Relaxed structures: Al2PAs

Films of Al2PAs with (11-20) faces were cut to different thicknesses. Each has the bulk's composition, and bare surfaces. The in-plane lattice was held at the bulk's, and all atoms relaxed.

The (11-20) surface of Al2PAs (P3m1), 5.9 Å film, relaxed in PBEsol (GPAW):
12
Lattice="6.4675 0 0 0 6.8187 0 0 0 16.9337" pbc="T T F"
As 0.832 5.512 6.233
P 4.077 1.252 6.37
Al 6.286 0.779 6.871
Al 3.092 6.046 6.909
Al 3.442 2.204 8.467
As 0.913 2.304 8.467
P 4.127 4.552 8.467
Al 0.094 4.674 8.467
Al 3.092 6.046 10.024
Al 6.286 0.779 10.063
P 4.077 1.252 10.564
As 0.832 5.512 10.701

The (11-20) surface of Al2PAs (P3m1), 9.8 Å film, relaxed in PBEsol (GPAW):
20
Lattice="6.4675 0 0 0 6.8187 0 0 0 20.8674" pbc="T T F"
As 0.805 5.53 6.207
P 4.04 1.215 6.418
Al 6.232 0.736 6.956
Al 3.009 6.06 7.031
Al 3.373 2.245 8.43
As 0.883 2.308 8.425
Al 0.031 4.615 8.359
P 4.1 4.537 8.471
Al 0.023 1.174 10.434
P 4.098 1.154 10.434
As 0.869 5.68 10.434
Al 3.359 5.686 10.434
Al 3.373 2.245 12.437
As 0.883 2.308 12.442
P 4.1 4.537 12.396
Al 0.031 4.615 12.508
Al 3.009 6.06 13.836
Al 6.232 0.736 13.912
P 4.04 1.215 14.449
As 0.805 5.53 14.66
